Relaxed structures: CaCu2Si2

Hydrostatic pressure was applied to CaCu2Si2. The atoms and the lattice relaxed at each pressure.

CaCu2Si2 (I4/mmm), relaxed in LDA (VASP):
{"group": "I4/mmm", "cell": {"a": 3.973, "c": 9.716}, "sites": [["Ca", "2a", 0, 0, 0], ["Cu", "4d", 0, 0.5, 0.25], ["Si", "4e", 0, 0, 0.3792]]}

CaCu2Si2 (I4/mmm), at 2 GPa, relaxed in LDA (VASP):
{"group": "I4/mmm", "cell": {"a": 3.947, "c": 9.675}, "sites": [["Ca", "2a", 0, 0, 0], ["Cu", "4d", 0, 0.5, 0.25], ["Si", "4e", 0, 0, 0.3795]]}

CaCu2Si2 (I4/mmm), at 4 GPa, relaxed in LDA (VASP):
{"group": "I4/mmm", "cell": {"a": 3.923, "c": 9.638}, "sites": [["Ca", "2a", 0, 0, 0], ["Cu", "4d", 0, 0.5, 0.25], ["Si", "4e", 0, 0, 0.3798]]}

CaCu2Si2 (I4/mmm), at 6 GPa, relaxed in LDA (VASP):
{"group": "I4/mmm", "cell": {"a": 3.9, "c": 9.602}, "sites": [["Ca", "2a", 0, 0, 0], ["Cu", "4d", 0, 0.5, 0.25], ["Si", "4e", 0, 0, 0.38]]}

CaCu2Si2 (I4/mmm), at 8 GPa, relaxed in LDA (VASP):
{"group": "I4/mmm", "cell": {"a": 3.878, "c": 9.57}, "sites": [["Ca", "2a", 0, 0, 0], ["Cu", "4d", 0, 0.5, 0.25], ["Si", "4e", 0, 0, 0.3803]]}
